Relaxed structures: Ta5VC6

The amount of W in Ta5VC6 was varied, by putting it in place of one Ta atom (site 3 of 3) in cells of 36 and 12 atoms. In each cell the atoms and the lattice relaxed.

W substituting for Ta (site 3 of 3) in Ta5VC6 (P-3m1), 6.67% W, relaxed in PBE (Quantum ESPRESSO):
{"group": "P-31m", "cell": {"a": 5.431, "c": 15.245}, "sites": [["C", "2e", 0, 0, 0.2454], ["C", "4h", "1/3", "2/3", 0.245], ["C", "6k", 0, 0.3332, 0.4158], ["C", "6k", 0, 0.3339, 0.9238], ["Ta", "2d", "1/3", "2/3", 0.5], ["Ta", "6k", 0, 0.3319, 0.6688], ["Ta", "6k", 0, 0.3326, 0.1589], ["V", "1a", 0, 0, 0], ["V", "2c", "1/3", "2/3", 0], ["W", "1b", 0, 0, 0.5]]}

W substituting for Ta (site 3 of 3) in Ta5VC6 (P-3m1), 20% W, relaxed in PBE (Quantum ESPRESSO):
12
Lattice="3.1269 0 0 -1.5634 2.708 0 0 0 15.2126" pbc="T T T"
V 0 0 0
C 1.563 0.903 1.163
Ta 0 1.805 2.428
C 0 0 3.751
Ta 1.563 0.903 5.06
C 0 1.805 6.352
W 0 0 7.606
C 1.563 0.903 8.86
Ta 0 1.805 10.152
C 0 0 11.461
Ta 1.563 0.903 12.785
C 0 1.805 14.049
